Ca2SbF (Pmmn)

Ca2SbF was modelled from Ca2PF (Pmmn) by replacing P by Sb.

Method
We optimised the atoms and lattice with plane-wave r2SCAN in our DFT code, keeping the symmetry. We then ran the hybrid HSE06 (VASP) on the result.

Computing times, on virtual CPUs of a shared AMD EPYC server
Method | k-points | One run
r2SCAN (our DFT code) | 7×6×3 | 48 s on 1 CPU
DD-PBE0 (our DFT code) | 4×3×2 | 44 s on 1 CPU
HSE06 (VASP) | 4×3×2 | not given
One run is the wall time to compute the 8-atom cell from scratch, at fixed geometry with those k-points, plus any analysis of its bands, orbitals and charges, which differs between methods. One run of DD-PBE0 (our DFT code) leaves out the run for its permittivity.

Spin-orbit coupling is left out of the properties listed below, though the crystal holds Sb. For the thermal conductivity, force constants were fitted to randomly displaced supercells, with k-meshes of their own, for the phonons' Boltzmann equation with three-phonon, four-phonon and isotope scattering. The crystal is perfect, ordered and at its 0 K volume, and conduction and scattering by electrons are left out. With r2SCAN or PBEsol, half of about 90 measured crystals came within a fifth and nine in ten within a factor of 2, not counting the softest and most anharmonic, for which no value is given. Heat that tunnels between modes is added, by Wigner's formula. Where vibrations are sensitive to thermal motion, as here, PBEsol has typically come out a sixth too low. A learned potential lacks long-range dipole forces, and is typically 10 to 25% from DFT.

Properties
Property | Method and value
Band gap (eV) | r2SCAN gives 1.26, HSE06 gives 1.59
Formation energy (eV/atom) | r2SCAN gives −2.291
Volume per atom (Å³) | r2SCAN gives 25.35
Mean lattice thermal conductivity at 300 K (W/(m K)) | r2SCAN gives 2.62

In r2SCAN the valence edge is mainly Sb p; the conduction edge is mainly Ca d. PBEsol in our DFT code disagrees on the band gap, giving 0.83 eV. mBJ in the program VASP has no result, as it failed a test of convergence. TASK in the program GPAW has no result, as it didn't converge within the allowed steps.

Stability
At 0 K, r2SCAN finds no imaginary vibration at the zone centre.

Structure
The crystal is orthorhombic (Pmmn). Its primitive cell in extended XYZ format, in Å:
8
Lattice="4.2303 0 0 0 4.4908 0 0 0 10.6748" pbc="T T T"
F 0 0 5.049
F 2.115 2.245 5.625
Sb 0 0 8.675
Sb 2.115 2.245 2
Ca 0 0 1.225
Ca 2.115 2.245 9.45
Ca 0 2.245 4.321
Ca 2.115 0 6.354